Relaxed structures: NdSF

Films of NdSF with (001) faces were cut to different thicknesses. Each has the bulk's composition, and bare surfaces. The in-plane lattice was held at the bulk's, and all atoms relaxed.

The (001) surface of NdSF (P4/nmm), 6.8 Å film, spin-polarized, relaxed in PBEsol:
6
Lattice="3.8912 0 0 0 3.8912 0 0 0 17.8011" pbc="T T F"
S 1.946 0 6.44
Nd 0 1.946 7.349
F 0 0 8.901
F 1.946 1.946 8.901
Nd 1.946 0 10.452
S 0 1.946 11.361

The (001) surface of NdSF (P4/nmm), 6.8 Å film, spin-polarized, relaxed in r2SCAN:
6
Lattice="3.9232 0 0 0 3.9232 0 0 0 17.8011" pbc="T T F"
S 1.962 0 6.408
Nd 0 1.962 7.33
F 0 0 8.901
F 1.962 1.962 8.901
Nd 1.962 0 10.471
S 0 1.962 11.394

The (001) surface of NdSF (P4/nmm), 20.4 Å film, spin-polarized, relaxed in PBEsol:
18
Lattice="3.8912 0 0 0 3.8912 0 0 0 31.4057" pbc="T T F"
S 1.946 0 6.438
Nd 0 1.946 7.346
F 0 0 8.906
F 1.946 1.946 8.906
Nd 1.946 0 10.465
S 0 1.946 11.3
S 1.946 0 13.302
Nd 0 1.946 14.137
F 0 0 15.703
F 1.946 1.946 15.703
Nd 1.946 0 17.269
S 0 1.946 18.103
S 1.946 0 20.105
Nd 0 1.946 20.941
F 0 0 22.5
F 1.946 1.946 22.5
Nd 1.946 0 24.059
S 0 1.946 24.968

The (001) surface of NdSF (P4/nmm), 20.4 Å film, spin-polarized, relaxed in r2SCAN:
18
Lattice="3.9232 0 0 0 3.9232 0 0 0 31.4057" pbc="T T F"
S 1.962 0 6.306
Nd 0 1.962 7.228
F 0 0 8.805
F 1.962 1.962 8.805
Nd 1.962 0 10.385
S 0 1.962 11.226
S 1.962 0 13.277
Nd 0 1.962 14.118
F 0 0 15.703
F 1.962 1.962 15.703
Nd 1.962 0 17.288
S 0 1.962 18.129
S 1.962 0 20.18
Nd 0 1.962 21.021
F 0 0 22.6
F 1.962 1.962 22.6
Nd 1.962 0 24.177
S 0 1.962 25.099
